Relaxed structures: CsPbBr3

In CsPbBr3, a fraction x of the Br atoms was replaced by Cl. Every composition used one cell of 5 atoms with 3 of these sites, and the atoms and the lattice relaxed.

CsPbBr2Cl (P4/mmm), unstable to distortion according to a learned potential, relaxed in r2SCAN (VASP):
{"group": "P4/mmm", "cell": {"a": 5.955, "c": 5.659}, "sites": [["Br", "2e", 0, 0.5, 0.5], ["Cl", "1c", 0.5, 0.5, 0], ["Cs", "1a", 0, 0, 0], ["Pb", "1d", 0.5, 0.5, 0.5]]}

CsPbBrCl2 (P4/mmm), unstable to distortion according to a learned potential, relaxed in r2SCAN (VASP):
{"group": "P4/mmm", "cell": {"a": 5.672, "c": 5.957}, "sites": [["Br", "1c", 0.5, 0.5, 0], ["Cl", "2e", 0, 0.5, 0.5], ["Cs", "1a", 0, 0, 0], ["Pb", "1d", 0.5, 0.5, 0.5]]}
